CaLaAu2As2 (P-3m1)

CaLaAu2As2 was modelled from CaLaPd2As2 (P-3m1) by replacing Pd by Au.

We optimised the atoms and lattice with plane-wave r2SCAN in our DFT code, keeping the symmetry. For comparison we relaxed it with PBEsol (our DFT code), the machine-learned potential SevenNet-0 and r2SCAN-L (VASP).

Computing times, on virtual CPUs of a shared AMD EPYC server
Method | k-points | One run
r2SCAN (our DFT code) | 11×11×5 | 78 s on 1 CPU
r2SCAN (GPAW) | 11×11×5 | not given
PBEsol (our DFT code) | 11×11×5 | 43 s on 1 CPU
r2SCAN+rVV10 (our DFT code) | 11×11×5 | 39 s on 1 CPU
r2SCAN-L (VASP) | 11×11×5 | not given
HSE06 (our DFT code) | 9×9×4 | 1.7 min on 6 CPUs
SevenNet-0 | n/a | under 1 s on 1 CPU
One run is the wall time to compute the 6-atom cell from scratch, at fixed geometry with those k-points, plus any analysis of its bands, orbitals and charges, which differs between methods.

r2SCAN-L is an orbital-free form of r2SCAN, which takes the density's Laplacian in place of the kinetic energy density. The density of states is a broadened average over interpolated bands, and can be 20% or more from the value at the Fermi level itself.

The crystal is trigonal (P-3m1). Its primitive cell in extended XYZ format, in Å:
6
Lattice="2.2059 3.8207 0 2.2059 -3.8207 0 0 0 -8.2791" pbc="T T T"
Ca 0 0 0
As 2.206 -1.274 -6.332
As 2.206 1.274 -1.947
Au 2.206 -1.274 -2.157
Au 2.206 1.274 -6.122
La 0 0 -4.14

Formation energy (eV/atom): r2SCAN gives −1.052, PBEsol gives −0.938, SevenNet-0 gives −1.010, r2SCAN-L gives −0.954
Volume per atom (Å³): r2SCAN gives 23.26, PBEsol gives 22.52, SevenNet-0 gives 23.50, r2SCAN-L gives 23.38
Bulk modulus (GPa): PBEsol gives 76, SevenNet-0 gives 70
Density of states at E_F (states/eV per atom): r2SCAN gives 0.37, PBEsol gives 0.41, r2SCAN-L gives 0.42
Shear modulus (GPa): PBEsol gives 32, SevenNet-0 gives 17
Debye temperature from elasticity (K): PBEsol gives 223, SevenNet-0 gives 166
Highest phonon at Γ (cm⁻¹): r2SCAN gives 183, PBEsol gives 189, SevenNet-0 gives 152

It has no band gap in r2SCAN. It has none in HSE06 either.

At 0 K, r2SCAN finds no imaginary vibration at the zone centre.